Relaxed structures: WSSe

Sheets with different numbers of (100) layers were taken from layered WSSe, stacked as in the bulk. Indices refer to the conventional cell of the ordered crystal (C2/m). On the hexagonal axes of the simpler crystal in which S and Se aren't told apart, (100) is of the type {0001}. Each sheet stands free in vacuum, and its atoms and in-plane lattice relaxed.

WSSe (C2/m), relaxed in PBE+D3(BJ) (VASP):
{"group": "C2/m", "cell": {"a": 25.592, "b": 3.217, "c": 5.565, "beta": 101.81}, "sites": [["S", "4i", 0.0624, 0.5, 0.2332], ["S", "4i", 0.1872, 0.5, 0.3519], ["Se", "4i", 0.0569, 0, 0.7282], ["Se", "4i", 0.1927, 0, 0.8543], ["W", "4i", 0.1247, 0, 0.4528], ["W", "4i", 0.1249, 0.5, 0.9644]]}

A sheet of WSSe (C2/m), 1 layer, relaxed in PBE+D3(BJ) (VASP):
6
Lattice="5.573 0 0 0 3.2226 0 0 0 16.4005" pbc="T T F"
Se 3.757 0 6.496
S 0.977 1.611 6.64
W 1.872 0 8.201
W 4.719 1.611 8.201
S 0.977 1.611 9.762
Se 3.757 0 9.906

A sheet of WSSe (C2/m), 2 layers, relaxed in PBE+D3(BJ) (VASP):
12
Lattice="5.5697 0 0 0 3.2198 0 0 0 22.6744" pbc="T T F"
Se 3.752 0 6.487
S 0.973 1.61 6.629
W 1.867 0 8.19
W 4.716 1.61 8.192
S 0.976 1.61 9.755
Se 3.749 0 9.89
Se 4.775 1.61 12.784
S 1.978 0 12.919
W 3.808 0 14.483
W 1.087 1.61 14.484
S 1.981 0 16.045
Se 4.772 1.61 16.188
